Relaxed structures: BiAlO3

In BiAlO3, one Al atom in 8 was replaced by As or Se. All runs used one cell of 40 atoms, in which the atoms and the lattice relaxed.

As substituting for Al in BiAlO3 (R3c), 1 in 8, relaxed in r2SCAN (VASP):
{"group": "R3", "cell": {"a": 10.858, "c": 13.656}, "sites": [["Al", "3a", 0, 0, 0.7206], ["Al", "9b", 0.0022, 0.5033, 0.2215], ["Al", "9b", 0.1691, 0.3384, 0.0553], ["As", "3a", 0, 0, 0.2363], ["Bi", "3a", 0, 0, 0.0077], ["Bi", "3a", 0, 0, 0.4998], ["Bi", "9b", 0.0082, 0.4997, 0.4971], ["Bi", "9b", 0.1663, 0.8281, 0.3333], ["O", "9b", 0.0047, 0.7327, 0.4609], ["O", "9b", 0.0049, 0.7696, 0.9585], ["O", "9b", 0.0058, 0.2802, 0.9518], ["O", "9b", 0.011, 0.232, 0.4558], ["O", "9b", 0.0515, 0.1745, 0.1153], ["O", "9b", 0.0638, 0.9032, 0.6268], ["O", "9b", 0.1709, 0.0659, 0.7915], ["O", "9b", 0.175, 0.1115, 0.3012]]}

As substituting for Al in BiAlO3 (R3c), 1 in 8, relaxed in PBEsol (VASP):
{"group": "R3", "cell": {"a": 10.848, "c": 13.442}, "sites": [["Al", "3a", 0, 0, 0.7215], ["Al", "9b", 0.0011, 0.5001, 0.2218], ["Al", "9b", 0.1671, 0.3346, 0.0552], ["As", "3a", 0, 0, 0.226], ["Bi", "3a", 0, 0, 0.4963], ["Bi", "3a", 0, 0, 0.9953], ["Bi", "9b", 0.0078, 0.5061, 0.4945], ["Bi", "9b", 0.1692, 0.8303, 0.3292], ["O", "9b", 0.0003, 0.7771, 0.9628], ["O", "9b", 0.0022, 0.7274, 0.4647], ["O", "9b", 0.0082, 0.2833, 0.9545], ["O", "9b", 0.0104, 0.2285, 0.4558], ["O", "9b", 0.0461, 0.169, 0.1195], ["O", "9b", 0.0644, 0.9033, 0.628], ["O", "9b", 0.1712, 0.0662, 0.7941], ["O", "9b", 0.1848, 0.1268, 0.2974]]}

Se substituting for Al in BiAlO3 (R3c), 1 in 8, relaxed in r2SCAN (VASP):
{"group": "R3", "cell": {"a": 10.85, "c": 13.625}, "sites": [["Al", "3a", 0, 0, 0.7204], ["Al", "9b", 0.0023, 0.5001, 0.2213], ["Al", "9b", 0.1663, 0.3365, 0.0549], ["Bi", "3a", 0, 0, 0.0091], ["Bi", "3a", 0, 0, 0.498], ["Bi", "9b", 0.0134, 0.5102, 0.4934], ["Bi", "9b", 0.1692, 0.8278, 0.3325], ["O", "9b", 0.0041, 0.7382, 0.4595], ["O", "9b", 0.0055, 0.7604, 0.958], ["O", "9b", 0.0105, 0.2765, 0.9526], ["O", "9b", 0.0107, 0.2379, 0.4555], ["O", "9b", 0.0588, 0.1717, 0.1176], ["O", "9b", 0.0729, 0.9116, 0.6272], ["O", "9b", 0.1633, 0.1021, 0.3032], ["O", "9b", 0.1705, 0.0755, 0.7925], ["Se", "3a", 0, 0, 0.2393]]}

Se substituting for Al in BiAlO3 (R3c), 1 in 8, relaxed in PBEsol (VASP):
{"group": "R3", "cell": {"a": 10.813, "c": 13.415}, "sites": [["Al", "3a", 0, 0, 0.7216], ["Al", "9b", 0.0016, 0.5007, 0.2215], ["Al", "9b", 0.1667, 0.3347, 0.0551], ["Bi", "3a", 0, 0, 0.4939], ["Bi", "3a", 0, 0, 0.9957], ["Bi", "9b", 0.0119, 0.5097, 0.4901], ["Bi", "9b", 0.1692, 0.3429, 0.3271], ["O", "9b", 0.0007, 0.7318, 0.4651], ["O", "9b", 0.0029, 0.7706, 0.9636], ["O", "9b", 0.0105, 0.281, 0.9545], ["O", "9b", 0.0106, 0.2327, 0.4555], ["O", "9b", 0.047, 0.1679, 0.1205], ["O", "9b", 0.073, 0.9106, 0.63], ["O", "9b", 0.1707, 0.0721, 0.7958], ["O", "9b", 0.171, 0.1157, 0.2981], ["Se", "3a", 0, 0, 0.2288]]}
